Computed properties of In5Sc3N8 (P-42m)

This crystal was derived from In5Ga3N8 (Cmm2; itself made from Ga3AlN4 by substitution) by replacing Ga by Sc, then rearranging the Sc and In atoms into a pattern of space group P-42m.

Method
VASP relaxed the cell in PBEsol, with PBE PAW potentials (N, Sc_sv, In_d), a 520 eV cutoff, Gaussian smearing of 0.02 eV. A copy was also relaxed with the machine-learned potential SevenNet-l3i5.

Computing times, on virtual CPUs of a shared server
Method | k-points | One run
PBEsol (VASP) | 5×5×3 | 4.6 min on 2 CPUs
SevenNet-l3i5 | n/a | 1.1 s on 1 CPU
One run is the wall time to compute the 16-atom cell from scratch, at fixed geometry with those k-points, plus any analysis of its bands, orbitals and charges, which differs between methods.

Properties
Property | PBEsol | SevenNet-l3i5
Band gap (eV) | 1.16 | n/a
Formation energy (eV/atom) | −0.650 | −0.570
Volume per atom (Å³) | 15.01 | 15.47
Bulk modulus (GPa) | n/a | 126
Harmonic-mean electron mass (m_e) | 0.253 | n/a

In PBEsol the gap is nearly direct; the valence edge is mainly N p.

Stability
At 0 K, SevenNet-l3i5 finds no imaginary vibration in a supercell of 64 atoms. In PBEsol another ordering, of space group Cmm2, lies 3 meV/atom lower.

Structure
The crystal is tetragonal, P-42m (No. 111), with a = 4.952 Å, c = 9.793 Å. Its sites are N 4n (0.256, 0.256, 0.377), 4n (0.250, 0.750, 0.117); Sc 1a (0, 0, 0), 1d (1/2, 1/2, 0), 1b (1/2, 1/2, 1/2); In 4m (0, 1/2, 0.247), 1c (0, 0, 1/2). Sc has 4 N at 2.09 Å; In has 4 N at 2.16 Å.